Relaxed structures: Rh

The outermost plane of Rh on both faces of a (311) film of Rh was replaced by Co, Ru or Pt. The film has 10 atoms in its cell. They relaxed, at the in-plane lattice that an earlier step gave it.

A (311) film of Rh, about 11 Å thick, relaxed in PBEsol:
10
Lattice="2.6731 0 0 -1.3365 4.4328 0 0 0 23.2583" pbc="T T F"
Rh 0 2.391 6.644
Rh 1.337 0.383 7.602
Rh 1.337 2.837 8.815
Rh 0 0.81 9.913
Rh 0 3.224 11.067
Rh 1.337 1.209 12.191
Rh 1.337 3.622 13.345
Rh 0 1.596 14.444
Rh 0 4.049 15.657
Rh 1.337 2.042 16.614

A (311) film of Rh, about 11 Å thick, with Co for the outermost Rh, spin-polarized, relaxed in PBEsol:
10
Lattice="2.6731 0 0 -1.3365 4.4328 0 0 0 22.9736" pbc="T T F"
Co 0 2.353 6.647
Rh 1.337 0.39 7.471
Rh 1.337 2.832 8.654
Rh 0 0.805 9.767
Rh 0 3.228 10.937
Rh 1.337 1.204 12.036
Rh 1.337 3.628 13.207
Rh 0 1.601 14.32
Rh 0 4.043 15.503
Co 1.337 2.08 16.326

A (311) film of Rh, about 11 Å thick, with Ru for the outermost Rh, relaxed in PBEsol:
10
Lattice="2.6731 0 0 -1.3365 4.4328 0 0 0 22.9736" pbc="T T F"
Ru 0 2.396 6.545
Rh 1.337 0.379 7.369
Rh 1.337 2.826 8.663
Rh 0 0.796 9.764
Rh 0 3.223 10.93
Rh 1.337 1.21 12.044
Rh 1.337 3.637 13.21
Rh 0 1.607 14.31
Rh 0 4.053 15.604
Ru 1.337 2.037 16.429

A (311) film of Rh, about 11 Å thick, with Pt for the outermost Rh, relaxed in PBEsol:
10
Lattice="2.6731 0 0 -1.3365 4.4328 0 0 0 22.9736" pbc="T T F"
Pt 0 2.395 6.425
Rh 1.337 0.378 7.498
Rh 1.337 2.848 8.676
Rh 0 0.82 9.786
Rh 0 3.229 10.916
Rh 1.337 1.204 12.057
Rh 1.337 3.613 13.187
Rh 0 1.585 14.297
Rh 0 4.055 15.476
Pt 1.337 2.038 16.549
